Hexagonal V5Ga3Al from first principles

The starting structure is that of Zr5Al4 (P63/mcm), with Zr replaced by V, and the Al on one of its sites replaced by Ga.

Method
VASP relaxed the atoms and the lattice in PBE, with PBE PAW potentials (Al, V_pv, Ga_d), a 520 eV cutoff, Gaussian smearing of 0.1 eV and 4×4×5 k-points along the computed cell's own vectors. The spins are collinear and spin–orbit coupling is left out, so no moment has an orbital part. An atom's moment is the part within a sphere round it, so the atoms' moments needn't add up to the cell's.

Computing times, on virtual CPUs of a shared server
Method | k-points | Work | Runs | Total CPU time
PBE (VASP) | 4×4×5 | 1 cell of 18 atoms, relaxed | 5 | 1.9 h
A total includes any relaxation, mostly from another method's geometry, and further runs for band edges, spin states, other properties or references, whose cells and meshes can differ.

The PBE formation energy is against the pure elements, each relaxed by the same method, and has no fitted corrections. In a test on known compounds, such values lay typically 0.05 eV per atom from measured enthalpies, and over 0.18 in one case of ten. It doesn't show whether the crystal is stable against other compounds.

Results
Property | Method and value
Net spin moment of the 18-atom cell | PBE gives 0.01 μB
Formation energy | PBE gives −0.156 eV/atom
Volume | PBE gives 14.17 Å³ per atom

In PBE the state given has no atom with a moment of 0.1 μB or more, and no gap or one of under 0.1 eV. Its spins started with sizes of 2.5 μB on V. The crystal was first relaxed from a start with parallel spins, and two other patterns of signs were then tried at that geometry. Both ended with much the same moments as the first. An order that wasn't tried may lie lower. The relaxation kept the symmetry of the atoms and their starting spins. Any distortions of under 0.02 Å were then averaged out.

Structure
The crystal is hexagonal (P63/mcm). Its 18-atom cell in extended XYZ format, in Å:
18
Lattice="7.5659 0 0 -3.783 6.5523 0 0 0 5.1462" pbc="T T T"
Al 0 0 0
Al 0 0 2.573
V 1.095 1.897 3.86
V -2.688 4.655 3.86
V -1.095 1.897 1.287
V 5.375 0 3.86
V 0 4.368 2.573
V 2.688 4.655 1.287
V 2.191 0 1.287
V 3.783 2.184 2.573
V 3.783 2.184 0
V 0 4.368 0
Ga -2.351 4.073 1.287
Ga 1.432 2.48 1.287
Ga 4.703 0 1.287
Ga 2.863 0 3.86
Ga 2.351 4.073 3.86
Ga -1.432 2.48 3.86

Spin moments in μB, in the same order of atoms:
PBE: 0.00 0.00 0.00 0.00 0.00 0.00 0.00 0.00 0.00 0.00 0.00 0.00 0.00 0.00 0.00 0.00 0.00 0.00